Relaxed structures: HgVF6

In HgVF6, every V atom was replaced by Mo or Sn. Each began in the structure of HgVF6, and the atoms and the lattice relaxed within its symmetry.

HgVF6 (R-3), spin-polarized, relaxed in PBEsol (GPAW):
{"group": "R-3", "cell": {"a": 5.206, "c": 14.463}, "sites": [["F", "18f", 0.0077, 0.2924, 0.4256], ["Hg", "3a", 0, 0, 0], ["V", "3b", 0, 0, 0.5]]}

HgMoF6 (R-3), relaxed in PBEsol (GPAW):
{"group": "R-3", "cell": {"a": 5.756, "c": 16.405}, "sites": [["F", "18f", 0.0332, 0.5141, 0.1016], ["Hg", "3a", 0, 0, 0], ["Mo", "3b", 0, 0, 0.5]]}

HgSnF6 (R-3), relaxed in PBEsol (GPAW):
{"group": "R-3", "cell": {"a": 5.334, "c": 15.086}, "sites": [["F", "18f", 0.003, 0.304, 0.5763], ["Hg", "3a", 0, 0, 0], ["Sn", "3b", 0, 0, 0.5]]}

HgSnF6 (R-3), held on the lattice of HgVF6, relaxed in PBEsol (GPAW):
{"group": "R-3", "cell": {"a": 5.207, "c": 14.465}, "sites": [["F", "18f", 0.0103, 0.3693, 0.0885], ["Hg", "3a", 0, 0, 0], ["Sn", "3b", 0, 0, 0.5]]}
